Crystal record: Li3Mn2Ni5O12 (C2)

The starting structure is Materials Project mp-758846.

VASP relaxed the atoms and the lattice in PBE+U, with PBE PAW potentials (Li_sv, O, Mn_pv, Ni_pv), a 520 eV cutoff, Gaussian smearing of 0.05 eV, U = 3.9 eV on Mn d, U = 6.2 eV on Ni d and 5×5×3 k-points along the computed cell's own vectors. r2SCAN was run once at that geometry, with no U, from the same starting spins. The spins are collinear and spin–orbit coupling is left out, so no moment has an orbital part. An atom's moment is the part within a sphere round it, so the atoms' moments needn't add up to the cell's. In a test, such moments on V to Ni lay typically 0.2 to 0.4 μB from measured ordered moments. In a test, a search of spin orders like the one below ended with antiparallel spins for three in four known antiferromagnets, and with parallel ones for seven in eight ferromagnets.

Computing times, on virtual CPUs of a shared Intel Xeon server
Method | k-points | Work | Runs | Total CPU time
PBE+U (VASP) | 5×5×3 | 1 cell of 22 atoms, relaxed | 10 | 6.4 h
r2SCAN (VASP) | 5×5×3 | 1 cell of 22 atoms, fixed geometry | 1 | 68 min
A total includes any relaxation, mostly from another method's geometry, and further runs for band edges, spin states, other properties or references, whose cells and meshes can differ.

The PBE+U formation energy is against the pure elements, each relaxed by the same method but with no U on Mn or Ni. It includes the fitted corrections of Wang et al. (2021) that the Materials Project uses: −0.687 eV for each O, −1.668 eV for each Mn and −2.541 eV for each Ni. In a test on known compounds, such values lay typically 0.05 eV per atom from measured enthalpies, and over 0.18 in one case of ten. It doesn't show whether the crystal is stable against other compounds.

The crystal is monoclinic, C2 (No. 5), with a = 4.938 Å, b = 8.837 Å, c = 9.781 Å, β = 100.9°. These and the sites are of the conventional cell, and the computed one has 22 atoms.

Element | Site | Position | Spin moment in PBE+U (μB) | Spin moment in r2SCAN (μB)
Li | 4c | 0.2546, 0.9241, 0.2452 | 0.00 | 0.00
Li | 2a | 0, 0.0848, 0 | 0.00 | 0.00
O | 4c | 0.3624, 0.3998, 0.1121 | −0.12 | 0.03
O | 4c | 0.1099, 0.3999, 0.3859 | 0.00 | 0.11
O | 4c | 0.3711, 0.7733, 0.1111 | −0.12 | 0.06
O | 4c | 0.3693, 0.2485, 0.6142 | 0.02 | 0.17
O | 4c | 0.1455, 0.0922, 0.3883 | −0.08 | 0.02
O | 4c | 0.3782, 0.0906, 0.1077 | −0.08 | 0.01
Mn | 2b | 0, 0.2484, 1/2 | 3.19 | 2.96
Mn | 2a | 0, 0.7478, 0 | 3.17 | 2.93
Ni | 2a | 0, 0.4240, 0 | 0.88 | 0.25
Ni | 4c | 0.2478, 0.2469, 0.2459 | 1.76 | 1.62
Ni | 2b | 0, 0.9173, 1/2 | 1.74 | 1.62
Ni | 2b | 0, 0.5835, 1/2 | 1.28 | 0.93

Property | Method and value
Net spin moment of the 22-atom cell | PBE+U gives 13.00 μB, r2SCAN gives 13.00 μB
Formation energy | PBE+U gives −1.543 eV/atom
Volume | PBE+U gives 9.53 Å³ per atom

In PBE+U the state given has parallel spins, and a gap at the computed k-points. Its spins started with sizes of 5 μB on Mn and 1 μB on Ni. The crystal was first relaxed from a start with parallel spins, and two other patterns of signs were then tried at that geometry. The first state is the one given. The nearest other had antiparallel spins that don't cancel, with a net moment of 1.00 μB for this cell, and lay 23 meV per atom of Mn or Ni above it. An order that wasn't tried may lie lower. The relaxation kept the symmetry of the atoms and their starting spins. Any distortions of under 0.02 Å were then averaged out. r2SCAN reached another spin state than PBE+U did.